Computed properties of CdHg3SeTe3 (P4/mmm)

The starting structure is that of HgTe (Fm-3m), with 1/4 of the Hg replaced by Cd and 1/4 of the Te replaced by Se in one ordered arrangement.

Method
Structure relaxed by PBEsol in the program Quantum ESPRESSO. Relaxed separately: the machine-learned potential PET-OMat-S.

Computing times, on virtual CPUs of a shared server
Method | k-points | One run
PBEsol (Quantum ESPRESSO) | 6×6×6 | 2.3 min on 4 CPUs
r2SCAN (VASP) | 6×6×6 | not given
PET-OMat-S | n/a | under 1 s on 1 CPU
One run is the wall time to compute the 8-atom cell from scratch, at fixed geometry with those k-points, plus any analysis of its bands, orbitals and charges, which differs between methods.

A machine-learned potential finds that this structure, once disturbed, distorts and gains at least 85 meV per atom. The density of states is a broadened average over interpolated bands, and can be 20% or more from the value at the Fermi level itself.

Structure
The crystal is tetragonal (P4/mmm). Its primitive cell in extended XYZ format, in Å:
8
Lattice="5.9392 0 0 0 5.9392 0 0 0 5.919" pbc="T T T"
Se 0 0 0
Cd 0 0 2.959
Te 2.97 0 2.959
Te 2.97 2.97 0
Te 0 2.97 2.959
Hg 0 2.97 0
Hg 2.97 0 0
Hg 2.97 2.97 2.959

Stability
At 0 K, PET-OMat-S finds it unstable, with imaginary vibration at the zone centre (down to 36i cm⁻¹).

Properties
Property | PBEsol | PET-OMat-S
Formation energy (eV/atom) | −0.112 | −0.075
Volume per atom (Å³) | 26.10 | 27.96
Bulk modulus (GPa) | n/a | 48
Density of states at E_F (states/eV per atom) | 0.51 | n/a

It has no band gap in PBEsol.